Orthorhombic Rb3KH4 from first principles

The starting structure is a calculated one from the Alexandria database (agm006016346).

Method
We optimised the atoms and lattice with plane-wave r2SCAN in our DFT code, keeping the symmetry. For comparison we relaxed it with the hybrid HSE06 (VASP), PBEsol (our DFT code) and the machine-learned potential PET-OMat-S.

Computing times, on virtual CPUs of a shared AMD EPYC server
Method | k-points | One run
r2SCAN (our DFT code) | 4×4×6 | 27 s on 1 CPU
PBEsol (our DFT code) | 4×4×6 | 14 s on 1 CPU
OFR2 (VASP) | 4×4×6 | not given
r2SCAN+D3(BJ) (VASP) | 4×4×6 | not given
HSE06 (VASP) | 2×2×4 | not given
HSEsol (VASP) | 2×2×4 | not given
PET-OMat-S | n/a | under 1 s on 1 CPU
One run is the wall time to compute the 8-atom cell from scratch, at fixed geometry with those k-points, plus any analysis of its bands, orbitals and charges, which differs between methods. Semilocal runs correct the energies, forces and stresses of HSE06 (VASP) and HSEsol (VASP) for a coarse k-mesh, and a single run's time leaves them out.

The HSE06 k-mesh is coarse, which can put its gap about 0.05 eV off.

Structure
data_Rb3KH4
_symmetry_space_group_name_H-M 'Cmmm'
_symmetry_Int_Tables_number 65
_cell_length_a 8.38
_cell_length_b 11.844
_cell_length_c 4.185
_cell_angle_alpha 90
_cell_angle_beta 90
_cell_angle_gamma 90
loop_
_atom_site_label
_atom_site_fract_x
_atom_site_fract_y
_atom_site_fract_z
H1 0.2581 0 0.5
H2 0 0.2543 0
K1 0 0.5 0
Rb1 0 0 0
Rb2 0.25 0.25 0.5

Rb has 6 H at 2.96 to 3.01 Å; K has 6 H at 2.91 Å.

Stability
At 0 K, r2SCAN finds no imaginary vibration at the zone centre.

Properties
Property | r2SCAN | HSE06 | PBEsol | PET-OMat-S
Band gap (eV) | 3.28 | 3.90 | 2.66 | n/a
Formation energy (eV/atom) | −0.263 | −0.190 | −0.193 | −0.184
Volume per atom (Å³) | 25.96 | 26.18 | 25.03 | 26.56
Mean static permittivity | 7.6 | n/a | 8.5 | n/a
Bulk modulus (GPa) | n/a | 13 | 13 | 11
Long-wavelength refractive index | 1.62 | n/a | 1.71 | n/a
Shear modulus (GPa) | n/a | 9 | 9 | 9
Debye temperature from elasticity (K) | n/a | 219 | 219 | 213

In r2SCAN the gap is direct; the valence edge is mainly H s. Local-orbital LDA in the program CP2K disagrees on the volume per atom, giving 22.44 Å³. The cohesive energies that follow leave out zero-point motion and spin-orbit coupling. Auxiliary-field quantum Monte Carlo (AFQMC, in our DFT code with VASP) gives a cohesive energy of 1.85 ± 0.05 eV/atom at the r2SCAN geometry, while PBEsol gives 1.77, r2SCAN gives 1.81, Hartree-Fock gives 1.24 and the RPA on Hartree-Fock's orbitals gives 1.73.